Relaxed structures: AgCu6

Films of AgCu6 with (11-20) faces were cut to different thicknesses. Each has the bulk's composition, and bare surfaces. Indices refer to the conventional cell of the ordered crystal (R-3). On the cubic axes of the simpler crystal in which Cu and Ag aren't told apart, (11-20) is of the type {321}. The in-plane lattice was held at the bulk's, and all atoms relaxed.

AgCu6 (R-3), relaxed in PBEsol:
{"group": "R-3", "cell": {"a": 6.817, "c": 6.331}, "sites": [["Ag", "3a", 0, 0, 0], ["Cu", "18f", 0.0415, 0.8062, 0.6596]]}

The (11-20) surface of AgCu6 (R-3), 3.4 Å film, relaxed in r2SCAN:
7
Lattice="4.4879 0.0008 0 -1.4808 5.6079 0 0 0 15.9248" pbc="T T F"
Cu 2.909 0.637 6.686
Cu -0.797 5.258 7.025
Cu 1.52 4.001 7.537
Ag -0.74 2.804 7.962
Cu 1.487 1.607 8.388
Cu 3.804 0.351 8.9
Cu 0.098 4.971 9.238

The (11-20) surface of AgCu6 (R-3), 3.4 Å film, relaxed in PBEsol:
7
Lattice="4.4658 0 0 -1.4745 5.5792 0 0 0 15.9248" pbc="T T F"
Cu 2.899 0.641 6.688
Cu -0.792 5.227 7.026
Cu 1.512 3.979 7.536
Ag -0.737 2.79 7.962
Cu 1.48 1.601 8.389
Cu 3.783 0.352 8.899
Cu 0.092 4.938 9.237

The (11-20) surface of AgCu6 (R-3), 6.8 Å film, relaxed in r2SCAN:
14
Lattice="4.4879 0.0008 0 -1.4808 5.6079 0 0 0 19.3334" pbc="T T F"
Cu 2.868 0.629 6.709
Cu -0.82 5.308 7.134
Cu 1.499 4.039 7.574
Ag -0.723 2.775 7.748
Cu 1.5 1.608 8.48
Cu 3.728 0.392 9.002
Cu 0.013 4.828 9.434
Cu 2.254 3.585 9.899
Cu 0.019 2.413 10.331
Cu 2.247 1.197 10.853
Ag 4.471 0.03 11.586
Cu 0.768 4.374 11.759
Cu 3.087 3.105 12.199
Cu 0.879 2.175 12.624

The (11-20) surface of AgCu6 (R-3), 6.8 Å film, relaxed in PBEsol:
14
Lattice="4.4658 0 0 -1.4745 5.5792 0 0 0 19.3334" pbc="T T F"
Cu 2.865 0.636 6.715
Cu -0.809 5.276 7.138
Cu 1.492 4.016 7.572
Ag -0.721 2.765 7.773
Cu 1.493 1.601 8.484
Cu 3.712 0.39 9.001
Cu 0.013 4.8 9.436
Cu 2.241 3.569 9.898
Cu 0.016 2.4 10.332
Cu 2.236 1.188 10.85
Ag 4.449 0.025 11.56
Cu 0.762 4.352 11.761
Cu 3.063 3.093 12.195
Cu 0.864 2.154 12.619

The (11-20) surface of AgCu6 (R-3), 10.2 Å film, relaxed in r2SCAN:
21
Lattice="4.4879 0.0008 0 -1.4808 5.6079 0 0 0 22.7419" pbc="T T F"
Cu 2.84 0.638 6.697
Cu -0.836 5.305 7.126
Cu 1.493 4.036 7.554
Ag 3.751 2.78 7.743
Cu 1.47 1.605 8.502
Cu 3.704 0.416 8.962
Cu 0.047 4.812 9.422
Cu 2.236 3.567 9.902
Cu -0.005 2.462 10.392
Cu 2.239 1.263 10.882
Ag 0 0 11.371
Cu 0.768 4.346 11.86
Cu 3.012 3.146 12.35
Cu 0.771 2.041 12.84
Cu 2.96 0.797 13.32
Cu -0.697 5.193 13.78
Cu 1.537 4.003 14.24
Ag -0.744 2.828 14.999
Cu 1.514 1.573 15.188
Cu 3.843 0.303 15.616
Cu 0.167 4.971 16.045

The (11-20) surface of AgCu6 (R-3), 10.2 Å film, relaxed in PBEsol:
21
Lattice="4.4658 0 0 -1.4745 5.5792 0 0 0 22.7419" pbc="T T F"
Cu 2.843 0.648 6.709
Cu -0.82 5.277 7.137
Cu 1.489 4.018 7.562
Ag -0.73 2.773 7.776
Cu 1.469 1.602 8.508
Cu 3.693 0.415 8.971
Cu 0.047 4.789 9.431
Cu 2.227 3.554 9.908
Cu -0.004 2.447 10.397
Cu 2.228 1.252 10.882
Ag 0 0 11.371
Cu 0.763 4.327 11.86
Cu 2.995 3.133 12.345
Cu 0.764 2.026 12.834
Cu 2.944 0.791 13.311
Cu -0.702 5.164 13.771
Cu 1.523 3.977 14.234
Ag 3.721 2.806 14.965
Cu 1.502 1.561 15.18
Cu 3.811 0.302 15.605
Cu 0.149 4.931 16.033
